Computed properties of In5AlN3As3 (Cm)

The starting structure is that of InN (P6_3mc), with 1/6 of the In replaced by Al and 1/2 of the N replaced by As in one ordered arrangement.

How was it computed?
PBE: plane-wave DFT (VASP), gave the structure
SevenNet-0: machine-learned potential, relaxed for itself

Computing times, on virtual CPUs of a shared server
Method | k-points | One run
PBE (VASP) | 9×9×4 | 3.4 min on 8 CPUs
SevenNet-0 | n/a | under 1 s on 1 CPU
One run is the wall time to compute the 12-atom cell from scratch, at fixed geometry with those k-points, plus any analysis of its bands, orbitals and charges, which differs between methods.

The density of states is a broadened average over interpolated bands, and can be 20% or more from the value at the Fermi level itself.

What does the calculation predict?
Property | Method and value
Formation energy (eV/atom) | PBE gives −0.066, SevenNet-0 gives −0.058
Volume per atom (Å³) | PBE gives 20.70, SevenNet-0 gives 20.75
Bulk modulus (GPa) | SevenNet-0 gives 61
Density of states within 0.4 eV of E_F (states/eV per atom) | PBE gives 0.07

It has no band gap in PBE.

What is known of its stability?
At 0 K, SevenNet-0 finds no imaginary vibration in a supercell of 24 atoms.

Where are the atoms?
Monoclinic, Cm (No. 8), with a = 14.747 Å, b = 3.914 Å, c = 8.900 Å, β = 104.7°
N 2a (0.2777, 0, 0.384), 2a (0.3247, 0, 0.031), 2a (0.9142, 0, 0.745)
Al 2a (0.3632, 0, 0.252)
As 2a (0.9638, 0, 0.343), 2a (0.5988, 0, 0.066), 2a (0.6589, 0, 0.665)
In 2a (0.4250, 0, 0.883), 2a (0.0380, 0, 0.647), 2a (0.1269, 0, 0.263), 2a (0.7482, 0, 0.959), 2a (0.8007, 0, 0.522)